Relaxed structures: TaRhTe4

In a sheet of TaRhTe4, a fraction x of the Te atoms was replaced by S. Every composition used one cell of 12 atoms with 8 of these sites, and the atoms and the in-plane lattice relaxed.

A sheet of TaRhTe4, relaxed in PBE (VASP):
12
Lattice="3.7814 0 0 0 12.6492 0 0 0 17.0236" pbc="T T F"
Te 1.891 8.526 6.505
Te 1.891 2.423 6.64
Te 0 11.796 7.024
Te 0 5.474 7.187
Ta 0 9.238 8.415
Rh 0 3.106 8.475
Rh 1.891 6.752 8.549
Ta 1.891 0.621 8.609
Te 1.891 4.385 9.837
Te 1.891 10.711 9.999
Te 0 7.435 10.384
Te 0 1.333 10.519

A sheet of TaRhTe3S, relaxed in PBE (VASP):
12
Lattice="3.6843 0 0 0 12.501 0 0 0 16.8879" pbc="T T F"
Te 1.842 2.379 6.414
Te 0 11.56 6.892
S 1.842 8.46 6.954
Te 0 5.464 7.108
Rh 0 3.062 8.3
Ta 0 9.085 8.424
Ta 1.842 0.658 8.464
Rh 1.842 6.681 8.588
Te 1.842 4.279 9.779
S 0 1.283 9.934
Te 1.842 10.684 9.996
Te 0 7.364 10.474

A sheet of TaRhTe2S2, relaxed in PBE (VASP):
12
Lattice="3.5872 0 0 0 12.3722 0 0 0 16.7648" pbc="T T F"
S 1.794 8.376 6.71
Te 0 11.545 6.821
S 1.794 2.307 6.858
Te 0 5.285 6.965
Ta 0 8.968 8.25
Rh 0 3.029 8.387
Rh 1.794 6.613 8.377
Ta 1.794 0.674 8.515
Te 1.794 4.357 9.8
S 0 7.335 9.907
Te 1.794 10.469 9.944
S 0 1.267 10.055

A sheet of Ta2Rh2TeS7, relaxed in PBE (VASP):
12
Lattice="3.5046 0 0 0 11.6336 0 0 0 16.5801" pbc="T T F"
S 1.752 7.879 6.596
S 1.752 2.248 6.699
S 0 10.891 6.891
S 0 5.024 7.232
Ta 1.752 0.47 8.205
Ta 0 8.601 8.157
Rh 0 2.868 8.309
Rh 1.752 6.198 8.364
S 1.752 9.812 9.472
S 0 1.029 9.841
S 0 6.977 9.841
Te 1.752 4.037 9.871

A sheet of TaRhS4, relaxed in PBE (VASP):
12
Lattice="3.4654 0 0 0 11.4447 0 0 0 16.5185" pbc="T T F"
S 1.733 7.784 6.635
S 1.733 2.206 6.691
S 0 4.96 7.048
S 0 10.716 6.954
Rh 0 2.904 8.242
Ta 0 8.431 8.242
Ta 1.733 0.489 8.277
Rh 1.733 6.016 8.277
S 1.733 3.959 9.47
S 1.733 9.648 9.564
S 0 6.713 9.827
S 0 1.135 9.883
